Hf7TiC2N2 (Pmm2)

The starting structure is that of Hf2N (P4_2/mnm), with 1/8 of the Hf replaced by Ti and 1/2 of the N replaced by C in one ordered arrangement.

How was it computed?
We optimised the atoms and lattice with plane-wave r2SCAN in VASP, keeping the symmetry. We then ran the hybrid HSE06 (VASP) on the result. For comparison we relaxed it with PBEsol (VASP).

Computing times, on virtual CPUs of a shared Intel Xeon server
Method | k-points | One run
r2SCAN (VASP) | 9×4×4 | not given
r2SCAN (GPAW) | 9×4×4 | 10 min on 8 CPUs
PBEsol (VASP) | 9×4×4 | not given
SCAN (VASP) | 9×4×4 | not given
HSE06 (VASP) | 10×4×4 | not given
HSE12s (VASP) | 10×4×4 | not given
One run is the wall time to compute the 12-atom cell from scratch, at fixed geometry with those k-points, plus any analysis of its bands, orbitals and charges, which differs between methods. HSE06 (VASP) takes its exact exchange from every second k-point along each axis.

The formation energy's elemental references include diamond-cubic C. HSE06 tends to make a metal's bands too wide and its moments too large, so a GGA is often nearer to measurement. The density of states is a broadened average over interpolated bands, and can be 20% or more from the value at the Fermi level itself. The k-mesh alone can make changes of about 3% in the density of states, so its trend here is hardly resolved.

What does the calculation predict?
Formation energy (eV/atom): r2SCAN gives −1.090, PBEsol gives −1.039
Volume per atom (Å³): r2SCAN gives 15.38, PBEsol gives 15.12
Density of states within 0.4 eV of E_F (states/eV per atom): r2SCAN gives 0.45, HSE06 gives 0.34, PBEsol gives 0.51

It has no band gap in r2SCAN, and the states at the Fermi level are mainly Hf d. It has none in HSE06 or HSE12s either.

What is known of its stability?
At 0 K, the machine-learned potential MACE-MPA-0 finds it unstable against strain.

Where are the atoms?
The crystal is orthorhombic (Pmm2). Its primitive cell in POSCAR format:
Hf7TiC2N2
1.0
3.2647 0 0
0 7.5908 0
0 0 7.4483
C N Ti Hf
2 2 1 7
Direct
0 0.5 0.5101
0.5 0 0.5009
0 0 0.003
0.5 0.5 0.99
0.5 0.5 0.6998
0 0.7022 0.9931
0 0.2978 0.9931
0.5 0.5 0.2955
0 0.2053 0.5066
0 0.7947 0.5066
0.5 0 0.2022
0.5 0 0.7993